Crystal record: Li2La2Si3O10 (I4/mmm)

This crystal was built from Na2La2Ti3O10 (I4/mmm) by replacing Ti by Si, then replacing Na by Li.

How was it computed?
r2SCAN: meta-GGA DFT (our DFT code), gave the structure
PBE0: hybrid DFT (our DFT code), at the r2SCAN geometry

Computing times, on virtual CPUs of a shared Intel Xeon (Granite Rapids) server
Method | k-points | One run
r2SCAN (our DFT code) | 6×6×6 | 96 s on 1 CPU
r2SCAN (VASP) | 6×6×6 | not given
mBJ (VASP) | 6×6×6 | not given
PBE0 (our DFT code) | 3×3×3 | 2 min on 1 CPU
One run is the wall time to compute the 17-atom cell from scratch, at fixed geometry with those k-points, plus any analysis of its bands, orbitals and charges, which differs between methods.

A machine-learned potential finds that this structure, once disturbed, distorts and gains at least 51 meV per atom. The PBE0 k-mesh misses a band edge, which was reached by a step of 0.49 eV along the r2SCAN bands.

Where are the atoms?
The crystal is tetragonal (I4/mmm). Its primitive cell in POSCAR format:
Li2La2Si3O10
1.0
0 -3.5059 0
-3.5059 0 0
1.7529 -1.7529 -14.3212
O Li Si La
10 2 3 2
Direct
0.3603 0.1397 0.2794
0.8603 0.6397 0.2794
0.6397 0.8603 0.7206
0.1397 0.3603 0.7206
0.7871 0.2129 0.4258
0.2129 0.7871 0.5742
0.5 0 0
0.0625 0.9375 0.875
0.9375 0.0625 0.125
0 0.5 0
0.7232 0.2768 0.5536
0.2768 0.7232 0.4464
0.8427 0.1573 0.3145
0.1573 0.8427 0.6855
0 0 0
0.5753 0.4247 0.8494
0.4247 0.5753 0.1506

What does the calculation predict?
Method | Band gap (eV) | Formation energy (eV/atom) | Volume per atom (Å³) | Harmonic-mean electron mass (m_e)
r2SCAN | 3.23 | −2.958 | 10.35 | 1.205
PBE0 | 5.03 | n/a | n/a | n/a

In r2SCAN the gap is indirect; the valence edge is mainly O p; the conduction edge is mainly La d. mBJ in the program VASP disagrees on the harmonic-mean electron mass, giving 2.598 m_e. PBEsol in our DFT code disagrees on the harmonic-mean electron mass, giving 0.687 m_e.

What is known of its stability?
At 0 K, PBEsol in our DFT code finds it unstable, with imaginary vibration at the zone centre (down to 205i cm⁻¹).